Relaxed structures: CoNiCu

The amount of Li in CoNiCu was varied, by putting it in place of one Cu atom in cells of 27 and 12 atoms. In each cell the atoms and the lattice relaxed.

Li substituting for Cu in CoNiCu (P3m1), 11.1% Li, spin-polarized, relaxed in PBEsol (Quantum ESPRESSO):
{"group": "R3m", "cell": {"a": 7.374, "c": 18.314}, "sites": [["Co", "9b", 0.1096, 0.5548, 0.335], ["Co", "9b", 0.1108, 0.2215, 0.335], ["Co", "9b", 0.111, 0.5555, 0.6697], ["Cu", "3a", 0, 0, 0.2219], ["Cu", "3a", 0, 0, 0.5556], ["Cu", "18c", 0.0014, 0.3346, 0.5554], ["Li", "3a", 0, 0, 0.8874], ["Ni", "9b", 0.2215, 0.4431, 0.7765], ["Ni", "9b", 0.2218, 0.4436, 0.4418], ["Ni", "9b", 0.2221, 0.111, 0.4428]]}

Li substituting for Cu in CoNiCu (P3m1), 25% Li, spin-polarized, relaxed in PBEsol (Quantum ESPRESSO):
{"group": "P3m1", "cell": {"a": 4.91, "c": 6.111}, "sites": [["Co", "1c", "2/3", "1/3", 0.3344], ["Co", "3d", 0.1676, 0.3352, 0.3241], ["Cu", "3d", 0.0001, 0.5, 0.667], ["Li", "1a", 0, 0, 0.6708], ["Ni", "1b", "1/3", "2/3", 0.0004], ["Ni", "3d", 0.3356, 0.1678, 0.007]]}
